HfZr3N4 (I4/mmm)

The starting structure is that of ZrN (Fm-3m), with 1/4 of the Zr replaced by Hf in one ordered arrangement.

Structure relaxed by PBEsol in a DFT program. Relaxed separately: the machine-learned potential MACE-MPA-0 and r2SCAN.

Computing times, on virtual CPUs of a shared Intel Xeon (Granite Rapids) server
Method | k-points | One run
PBEsol | 12×12×12 | 1.9 min on 1 CPU
r2SCAN | 12×12×12 | 2.2 min on 1 CPU
MACE-MPA-0 | n/a | under 1 s on 1 CPU
One run is the wall time to compute the 8-atom cell from scratch, at fixed geometry with those k-points, plus any analysis of its bands, orbitals and charges, which differs between methods.

The density of states is a broadened average over interpolated bands, and can be 20% or more from the value at the Fermi level itself. The resistivity is only the part that phonons cause in a perfect, ordered crystal, by the Boltzmann equation with harmonic phonons and no thermal expansion. In tests, half of 39 compounds measured 1.2 to 2 times PBEsol's, in part from their defects. A third measured more, carbides often several times as much, and a few somewhat less. Spin-orbit coupling is left out, and can matter with Hf: in tests with Ta, W, Re, Ir and Pt, leaving it out put the resistivity 4 to 36% low. The mean over directions is the inverse of the mean conductivity, and is near a polycrystal's value.

Property | PBEsol | MACE-MPA-0 | r2SCAN
Formation energy (eV/atom) | −1.923 | −1.763 | −1.930
Volume per atom (Å³) | 11.70 | 12.09 | 11.94
Resistivity from phonons at 300 K (mean over directions), in μΩ cm | 12.0 | n/a | n/a
Bulk modulus (GPa) | 274 | 258 | 268
Density of states at E_F (states/eV per atom) | 0.31 | n/a | 0.31
Shear modulus (GPa) | 162 | 126 | 161

It has no band gap in PBEsol, and the states at the Fermi level are mainly Zr d.

At 0 K, PBEsol finds no imaginary vibration in a supercell of 216 atoms.

The crystal is tetragonal (I4/mmm). Its primitive cell in POSCAR format:
HfZr3N4
1.0
-2.2694 2.2694 4.5416
2.2694 -2.2694 4.5416
2.2694 2.2694 -4.5416
N Zr Hf
4 3 1
Direct
0.7534 0.7534 0
0.2466 0.2466 0
0 0.5 0.5
0.5 0 0.5
0.5 0.5 0
0.75 0.25 0.5
0.25 0.75 0.5
0 0 0